Relaxed structures: Sc4PtZn2Ga

In Sc4PtZn2Ga, one Sc atom in 16 (8-fold site) was replaced by Ti, Lu or Hf. All runs used one cell of 32 atoms, in which the atoms and the lattice relaxed.

Sc4PtZn2Ga (R-3m), relaxed in HSE06:
{"group": "R-3m", "cell": {"a": 4.711, "c": 22.964}, "sites": [["Ga", "3b", 0, 0, 0.5], ["Pt", "3a", 0, 0, 0], ["Sc", "6c", 0, 0, 0.1226], ["Sc", "6c", 0, 0, 0.373], ["Zn", "6c", 0, 0, 0.2481]]}

Sc4PtZn2Ga (R-3m), relaxed in HISS:
{"group": "R-3m", "cell": {"a": 4.7, "c": 22.943}, "sites": [["Ga", "3b", 0, 0, 0.5], ["Pt", "3a", 0, 0, 0], ["Sc", "6c", 0, 0, 0.1229], ["Sc", "6c", 0, 0, 0.3731], ["Zn", "6c", 0, 0, 0.2486]]}

Ti substituting for Sc (8-fold site) in Sc4PtZn2Ga (R-3m), 1 in 16, relaxed in r2SCAN:
{"group": "R3m", "cell": {"a": 9.338, "c": 22.902}, "sites": [["Ga", "3a", 0, 0, 0.9969], ["Ga", "9b", 0.0027, 0.5013, 0.0016], ["Pt", "3a", 0, 0, 0.4879], ["Pt", "9b", 0.1683, 0.3367, 0.8352], ["Sc", "3a", 0, 0, 0.1252], ["Sc", "3a", 0, 0, 0.6233], ["Sc", "3a", 0, 0, 0.8725], ["Sc", "9b", 0.168, 0.336, 0.4609], ["Sc", "9b", 0.1687, 0.3374, 0.7117], ["Sc", "9b", 0.169, 0.338, 0.2066], ["Sc", "9b", 0.1691, 0.3382, 0.9572], ["Ti", "3a", 0, 0, 0.3725], ["Zn", "3a", 0, 0, 0.2486], ["Zn", "3a", 0, 0, 0.7463], ["Zn", "9b", 0.1701, 0.3403, 0.5875], ["Zn", "9b", 0.1747, 0.3494, 0.0816]]}

Ti substituting for Sc (8-fold site) in Sc4PtZn2Ga (R-3m), 1 in 16, relaxed in PBEsol:
{"group": "R3m", "cell": {"a": 9.26, "c": 22.705}, "sites": [["Ga", "3a", 0, 0, 0.9973], ["Ga", "9b", 0.0026, 0.5013, 0.0014], ["Pt", "3a", 0, 0, 0.4893], ["Pt", "9b", 0.1683, 0.3366, 0.8351], ["Sc", "3a", 0, 0, 0.1251], ["Sc", "3a", 0, 0, 0.6232], ["Sc", "3a", 0, 0, 0.8728], ["Sc", "9b", 0.168, 0.336, 0.4605], ["Sc", "9b", 0.1685, 0.337, 0.7113], ["Sc", "9b", 0.1688, 0.3375, 0.2069], ["Sc", "9b", 0.1689, 0.3378, 0.9574], ["Ti", "3a", 0, 0, 0.3727], ["Zn", "3a", 0, 0, 0.249], ["Zn", "3a", 0, 0, 0.7463], ["Zn", "9b", 0.1698, 0.3396, 0.5873], ["Zn", "9b", 0.174, 0.3481, 0.0816]]}

Ti substituting for Sc (8-fold site) in Sc4PtZn2Ga (R-3m), 1 in 16, relaxed in HSE06:
{"group": "R3m", "cell": {"a": 9.372, "c": 22.98}, "sites": [["Ga", "3a", 0, 0, 0.997], ["Ga", "9b", 0.0035, 0.5017, 0.0015], ["Pt", "3a", 0, 0, 0.4862], ["Pt", "9b", 0.1681, 0.3362, 0.8354], ["Sc", "3a", 0, 0, 0.1254], ["Sc", "3a", 0, 0, 0.624], ["Sc", "3a", 0, 0, 0.8725], ["Sc", "9b", 0.1679, 0.3358, 0.4612], ["Sc", "9b", 0.1687, 0.3374, 0.712], ["Sc", "9b", 0.1691, 0.3381, 0.2062], ["Sc", "9b", 0.1691, 0.3382, 0.9569], ["Ti", "3a", 0, 0, 0.3725], ["Zn", "3a", 0, 0, 0.2484], ["Zn", "3a", 0, 0, 0.7469], ["Zn", "9b", 0.1703, 0.3406, 0.5876], ["Zn", "9b", 0.1751, 0.3501, 0.0816]]}

Ti substituting for Sc (8-fold site) in Sc4PtZn2Ga (R-3m), 1 in 16, relaxed in HISS:
{"group": "R3m", "cell": {"a": 9.35, "c": 22.963}, "sites": [["Ga", "3a", 0, 0, 0.4964], ["Ga", "9b", 0.0037, 0.5018, 0.5017], ["Pt", "3a", 0, 0, 0.9843], ["Pt", "9b", 0.1683, 0.3367, 0.3359], ["Sc", "3a", 0, 0, 0.1244], ["Sc", "3a", 0, 0, 0.3724], ["Sc", "3a", 0, 0, 0.6249], ["Sc", "9b", 0.1681, 0.3362, 0.9613], ["Sc", "9b", 0.169, 0.3379, 0.2121], ["Sc", "9b", 0.1695, 0.339, 0.4571], ["Sc", "9b", 0.1696, 0.3392, 0.7063], ["Ti", "3a", 0, 0, 0.8717], ["Zn", "3a", 0, 0, 0.2471], ["Zn", "3a", 0, 0, 0.7471], ["Zn", "9b", 0.1711, 0.3421, 0.0875], ["Zn", "9b", 0.176, 0.352, 0.5819]]}

Lu substituting for Sc (8-fold site) in Sc4PtZn2Ga (R-3m), 1 in 16, relaxed in r2SCAN:
{"group": "R3m", "cell": {"a": 9.409, "c": 22.947}, "sites": [["Ga", "3a", 0, 0, 0.0011], ["Ga", "9b", 0.1684, 0.3368, 0.3326], ["Lu", "3a", 0, 0, 0.3778], ["Pt", "3a", 0, 0, 0.5031], ["Pt", "9b", 0.1667, 0.3334, 0.8328], ["Sc", "3a", 0, 0, 0.1272], ["Sc", "3a", 0, 0, 0.6231], ["Sc", "3a", 0, 0, 0.8736], ["Sc", "9b", 0.0003, 0.5002, 0.8731], ["Sc", "9b", 0.001, 0.5005, 0.3769], ["Sc", "9b", 0.0015, 0.5007, 0.6225], ["Sc", "9b", 0.1671, 0.3343, 0.4604], ["Zn", "3a", 0, 0, 0.2512], ["Zn", "3a", 0, 0, 0.7485], ["Zn", "9b", 0.0025, 0.5012, 0.2518], ["Zn", "9b", 0.0069, 0.5035, 0.7482]]}

Lu substituting for Sc (8-fold site) in Sc4PtZn2Ga (R-3m), 1 in 16, relaxed in PBEsol:
{"group": "R3m", "cell": {"a": 9.328, "c": 22.76}, "sites": [["Ga", "3a", 0, 0, 0.0009], ["Ga", "9b", 0.1684, 0.3369, 0.3326], ["Lu", "3a", 0, 0, 0.3775], ["Pt", "3a", 0, 0, 0.5029], ["Pt", "9b", 0.0002, 0.5001, 0.4996], ["Sc", "3a", 0, 0, 0.127], ["Sc", "3a", 0, 0, 0.6233], ["Sc", "3a", 0, 0, 0.8737], ["Sc", "9b", 0.0005, 0.5002, 0.8733], ["Sc", "9b", 0.001, 0.5005, 0.3767], ["Sc", "9b", 0.0014, 0.5007, 0.6228], ["Sc", "9b", 0.167, 0.3341, 0.4601], ["Zn", "3a", 0, 0, 0.2512], ["Zn", "3a", 0, 0, 0.7484], ["Zn", "9b", 0.0021, 0.5011, 0.2518], ["Zn", "9b", 0.0068, 0.5034, 0.7482]]}

Lu substituting for Sc (8-fold site) in Sc4PtZn2Ga (R-3m), 1 in 16, relaxed in HSE06:
{"group": "R3m", "cell": {"a": 9.452, "c": 23.021}, "sites": [["Ga", "3a", 0, 0, 0.0014], ["Ga", "9b", 0.1686, 0.3371, 0.3324], ["Lu", "3a", 0, 0, 0.3783], ["Pt", "3a", 0, 0, 0.504], ["Pt", "9b", 0.0003, 0.5002, 0.4993], ["Sc", "3a", 0, 0, 0.1276], ["Sc", "3a", 0, 0, 0.623], ["Sc", "3a", 0, 0, 0.8736], ["Sc", "9b", 0.0003, 0.5001, 0.8728], ["Sc", "9b", 0.0012, 0.5006, 0.3772], ["Sc", "9b", 0.0017, 0.5009, 0.622], ["Sc", "9b", 0.1672, 0.3343, 0.4606], ["Zn", "3a", 0, 0, 0.2512], ["Zn", "3a", 0, 0, 0.7489], ["Zn", "9b", 0.0034, 0.5017, 0.2516], ["Zn", "9b", 0.0082, 0.5041, 0.7482]]}

Lu substituting for Sc (8-fold site) in Sc4PtZn2Ga (R-3m), 1 in 16, relaxed in HISS:
{"group": "R3m", "cell": {"a": 9.431, "c": 23.005}, "sites": [["Ga", "3a", 0, 0, 0.002], ["Ga", "9b", 0.1683, 0.3366, 0.3322], ["Lu", "3a", 0, 0, 0.3784], ["Pt", "3a", 0, 0, 0.5052], ["Pt", "9b", 0.0007, 0.5003, 0.4988], ["Sc", "3a", 0, 0, 0.1278], ["Sc", "3a", 0, 0, 0.6238], ["Sc", "3a", 0, 0, 0.874], ["Sc", "9b", 0.0004, 0.5002, 0.8727], ["Sc", "9b", 0.0017, 0.5009, 0.3768], ["Sc", "9b", 0.0023, 0.5011, 0.622], ["Sc", "9b", 0.167, 0.3339, 0.4604], ["Zn", "3a", 0, 0, 0.2512], ["Zn", "3a", 0, 0, 0.7501], ["Zn", "9b", 0.0049, 0.5025, 0.2509], ["Zn", "9b", 0.0093, 0.5046, 0.7485]]}

Hf substituting for Sc (8-fold site) in Sc4PtZn2Ga (R-3m), 1 in 16, relaxed in r2SCAN:
{"group": "R3m", "cell": {"a": 9.373, "c": 22.909}, "sites": [["Ga", "3a", 0, 0, 0.9983], ["Ga", "9b", 0.1676, 0.3352, 0.3338], ["Hf", "3a", 0, 0, 0.3744], ["Pt", "3a", 0, 0, 0.4942], ["Pt", "9b", 0.168, 0.3359, 0.8342], ["Sc", "3a", 0, 0, 0.1257], ["Sc", "3a", 0, 0, 0.6224], ["Sc", "3a", 0, 0, 0.8727], ["Sc", "9b", 0.1675, 0.3351, 0.9567], ["Sc", "9b", 0.1676, 0.3351, 0.2068], ["Sc", "9b", 0.1676, 0.3353, 0.711], ["Sc", "9b", 0.1678, 0.3356, 0.4607], ["Zn", "3a", 0, 0, 0.2491], ["Zn", "3a", 0, 0, 0.7464], ["Zn", "9b", 0.1686, 0.3373, 0.5866], ["Zn", "9b", 0.1689, 0.3378, 0.0823]]}

Hf substituting for Sc (8-fold site) in Sc4PtZn2Ga (R-3m), 1 in 16, relaxed in PBEsol:
{"group": "R3m", "cell": {"a": 9.295, "c": 22.72}, "sites": [["Ga", "3a", 0, 0, 0.9987], ["Ga", "9b", 0.1677, 0.3354, 0.3337], ["Hf", "3a", 0, 0, 0.3745], ["Pt", "3a", 0, 0, 0.4954], ["Pt", "9b", 0.1679, 0.3357, 0.8341], ["Sc", "3a", 0, 0, 0.1256], ["Sc", "3a", 0, 0, 0.6225], ["Sc", "3a", 0, 0, 0.873], ["Sc", "9b", 0.1674, 0.3348, 0.207], ["Sc", "9b", 0.1674, 0.3348, 0.9569], ["Sc", "9b", 0.1675, 0.3349, 0.7107], ["Sc", "9b", 0.1677, 0.3353, 0.4603], ["Zn", "3a", 0, 0, 0.2493], ["Zn", "3a", 0, 0, 0.7467], ["Zn", "9b", 0.1682, 0.3365, 0.0823], ["Zn", "9b", 0.1684, 0.3367, 0.5863]]}

Hf substituting for Sc (8-fold site) in Sc4PtZn2Ga (R-3m), 1 in 16, relaxed in HSE06:
{"group": "R3m", "cell": {"a": 9.411, "c": 22.984}, "sites": [["Ga", "3a", 0, 0, 0.9984], ["Ga", "9b", 0.1676, 0.3351, 0.3338], ["Hf", "3a", 0, 0, 0.3745], ["Pt", "3a", 0, 0, 0.4939], ["Pt", "9b", 0.1679, 0.3359, 0.8342], ["Sc", "3a", 0, 0, 0.1259], ["Sc", "3a", 0, 0, 0.6224], ["Sc", "3a", 0, 0, 0.8725], ["Sc", "9b", 0.1675, 0.335, 0.7113], ["Sc", "9b", 0.1675, 0.335, 0.9564], ["Sc", "9b", 0.1675, 0.3351, 0.2066], ["Sc", "9b", 0.1677, 0.3354, 0.461], ["Zn", "3a", 0, 0, 0.2488], ["Zn", "3a", 0, 0, 0.7468], ["Zn", "9b", 0.1687, 0.3373, 0.0825], ["Zn", "9b", 0.1687, 0.3374, 0.5866]]}

Hf substituting for Sc (8-fold site) in Sc4PtZn2Ga (R-3m), 1 in 16, relaxed in HISS:
{"group": "R3m", "cell": {"a": 9.39, "c": 22.963}, "sites": [["Ga", "3a", 0, 0, 0.9978], ["Ga", "9b", 0.1676, 0.3352, 0.334], ["Hf", "3a", 0, 0, 0.3738], ["Pt", "3a", 0, 0, 0.4923], ["Pt", "9b", 0.1683, 0.3366, 0.8346], ["Sc", "3a", 0, 0, 0.1254], ["Sc", "3a", 0, 0, 0.6225], ["Sc", "3a", 0, 0, 0.8723], ["Sc", "9b", 0.1677, 0.3355, 0.9567], ["Sc", "9b", 0.1678, 0.3356, 0.7112], ["Sc", "9b", 0.1678, 0.3356, 0.2068], ["Sc", "9b", 0.1679, 0.3357, 0.4611], ["Zn", "3a", 0, 0, 0.2476], ["Zn", "3a", 0, 0, 0.7467], ["Zn", "9b", 0.1694, 0.3387, 0.5865], ["Zn", "9b", 0.1695, 0.339, 0.0831]]}
